Relaxed structures: Sb2SnSe5

Biaxial strain was applied to Sb2SnSe5 in the (001) plane. Positive strain is tensile. Indices refer to the conventional cell of the ordered crystal (P1). The atoms and the rest of the lattice relaxed, so that the only stress is the imposed one.

Sb2SnSe5 (P1), relaxed in SCAN+rVV10 (VASP):
8
Lattice="6.8167 0.1621 0.0338 -1.9171 6.2453 0.067 0.0041 -3.6509 6.1486" pbc="T T T"
Sn 4.877 6.329 0.145
Se 2.213 0.334 1.193
Se 3.71 4.819 1.865
Sb -0.816 3.564 2.459
Se 5.171 1.671 3.953
Se 1.844 -1.083 4.355
Sb 1.463 3.213 5.09
Se 5.289 -1.529 5.934

Sb2SnSe5 (P1), -0.8% biaxial strain in the (001) plane, relaxed in r2SCAN+D3(BJ) (our DFT code):
8
Lattice="6.79 0.1628 0.06 -1.9081 6.2046 0.0755 0.0281 -3.6086 6.1779" pbc="T T T"
Sn 4.845 6.286 0.17
Se 2.182 0.351 1.197
Se 3.71 4.789 1.915
Sb -0.79 3.553 2.486
Se 5.183 1.67 4.018
Se 1.87 -1.065 4.364
Sb 1.481 3.202 5.147
Se 5.28 -1.497 5.983

Sb2SnSe5 (P1), -0.8% biaxial strain in the (001) plane, relaxed in rVV10 (our DFT code):
8
Lattice="6.8463 0.0004 0.0212 -2.0677 6.0227 -0.0024 0.0764 -3.569 6.3947" pbc="T T T"
Sn 4.715 5.89 0.066
Se 2.222 0.3 1.228
Se 3.522 4.467 1.916
Sb -0.951 3.399 2.526
Se 5.152 1.276 4.082
Se 1.955 -1 4.512
Sb 1.361 2.974 5.213
Se 5.459 -1.558 6.025

Sb2SnSe5 (P1), -0.8% biaxial strain in the (001) plane, relaxed in SCAN+rVV10 (VASP):
8
Lattice="6.7613 0.1599 0.0514 -1.9026 6.1957 0.0751 0.0216 -3.6059 6.191" pbc="T T T"
Sn 4.832 6.268 0.183
Se 2.213 0.332 1.183
Se 3.66 4.784 1.921
Sb -0.811 3.53 2.499
Se 5.131 1.647 4.033
Se 1.847 -1.045 4.361
Sb 1.479 3.207 5.121
Se 5.272 -1.483 5.986

Sb2SnSe5 (P1), -1.6% biaxial strain in the (001) plane, relaxed in r2SCAN+D3(BJ) (our DFT code):
8
Lattice="6.7354 0.1618 0.0788 -1.8927 6.1546 0.0729 0.0469 -3.5736 6.2145" pbc="T T T"
Sn 4.8 6.223 0.195
Se 2.178 0.349 1.191
Se 3.663 4.749 1.958
Sb -0.779 3.521 2.512
Se 5.153 1.641 4.077
Se 1.874 -1.032 4.374
Sb 1.495 3.186 5.166
Se 5.264 -1.463 6.031

Sb2SnSe5 (P1), -1.6% biaxial strain in the (001) plane, relaxed in rVV10 (our DFT code):
8
Lattice="6.7911 0.0004 0.0381 -2.051 5.9741 -0.0066 0.0919 -3.5392 6.4425" pbc="T T T"
Sn 4.672 5.829 0.088
Se 2.22 0.296 1.22
Se 3.475 4.432 1.957
Sb -0.943 3.364 2.554
Se 5.115 1.252 4.146
Se 1.958 -0.973 4.525
Sb 1.374 2.953 5.239
Se 5.44 -1.528 6.089

Sb2SnSe5 (P1), -1.6% biaxial strain in the (001) plane, relaxed in SCAN+rVV10 (VASP):
8
Lattice="6.7069 0.1589 0.0643 -1.8873 6.1456 0.0716 0.0348 -3.5734 6.2241" pbc="T T T"
Sn 4.789 6.211 0.199
Se 2.21 0.33 1.182
Se 3.611 4.748 1.951
Sb -0.805 3.495 2.521
Se 5.099 1.616 4.082
Se 1.847 -1.018 4.372
Sb 1.486 3.183 5.138
Se 5.248 -1.45 6.021

Sb2SnSe5 (P1), -2.4% biaxial strain in the (001) plane, relaxed in r2SCAN+D3(BJ) (our DFT code):
8
Lattice="6.6808 0.1609 0.0983 -1.8775 6.1044 0.0712 0.0655 -3.5366 6.2553" pbc="T T T"
Sn 4.754 6.159 0.222
Se 2.173 0.348 1.184
Se 3.616 4.71 2.004
Sb -0.769 3.489 2.542
Se 5.122 1.615 4.142
Se 1.88 -0.998 4.386
Sb 1.508 3.171 5.19
Se 5.246 -1.427 6.085

Sb2SnSe5 (P1), -2.4% biaxial strain in the (001) plane, relaxed in rVV10 (our DFT code):
8
Lattice="6.736 0.0004 0.0633 -2.0344 5.9255 -0.0117 0.1139 -3.5076 6.4941" pbc="T T T"
Sn 4.625 5.768 0.12
Se 2.215 0.294 1.212
Se 3.43 4.399 2.013
Sb -0.932 3.33 2.582
Se 5.088 1.231 4.221
Se 1.969 -0.948 4.538
Sb 1.393 2.933 5.27
Se 5.424 -1.499 6.166

Sb2SnSe5 (P1), -2.4% biaxial strain in the (001) plane, relaxed in SCAN+rVV10 (VASP):
8
Lattice="6.6525 0.158 0.0851 -1.8721 6.0956 0.0672 0.0545 -3.539 6.2585" pbc="T T T"
Sn 4.744 6.158 0.221
Se 2.202 0.329 1.182
Se 3.567 4.708 1.988
Sb -0.791 3.463 2.54
Se 5.074 1.588 4.141
Se 1.854 -0.991 4.382
Sb 1.499 3.158 5.16
Se 5.226 -1.414 6.068

Sb2SnSe5 (P1), -2.4% biaxial strain in the (001) plane, other dimensions held, relaxed in r2SCAN+D3(BJ) (our DFT code):
8
Lattice="6.6804 0.1599 0.0449 -1.8773 6.1046 0.076 0.0145 -3.553 6.1443" pbc="T T T"
Sn 4.769 6.171 0.165
Se 2.182 0.341 1.203
Se 3.593 4.689 1.888
Sb -0.785 3.488 2.475
Se 5.091 1.598 3.987
Se 1.813 -1.007 4.346
Sb 1.452 3.153 5.096
Se 5.21 -1.435 5.915

Sb2SnSe5 (P1), -2.4% biaxial strain in the (001) plane, other dimensions held, relaxed in rVV10 (our DFT code):
8
Lattice="6.7359 0.0004 0.0027 -2.0343 5.9255 0.0004 0.0584 -3.5143 6.3487" pbc="T T T"
Sn 4.64 5.779 0.059
Se 2.219 0.295 1.239
Se 3.406 4.358 1.877
Sb -0.939 3.339 2.508
Se 5.054 1.217 4.034
Se 1.891 -0.938 4.491
Sb 1.329 2.93 5.159
Se 5.39 -1.499 5.943

Sb2SnSe5 (P1), -2.4% biaxial strain in the (001) plane, other dimensions held, relaxed in SCAN+rVV10 (VASP):
8
Lattice="6.6522 0.157 0.0315 -1.8719 6.0957 0.0674 0.0038 -3.5598 6.1512" pbc="T T T"
Sn 4.754 6.158 0.162
Se 2.211 0.318 1.195
Se 3.542 4.683 1.875
Sb -0.805 3.466 2.475
Se 5.046 1.569 3.982
Se 1.79 -0.992 4.348
Sb 1.441 3.141 5.06
Se 5.196 -1.431 5.899
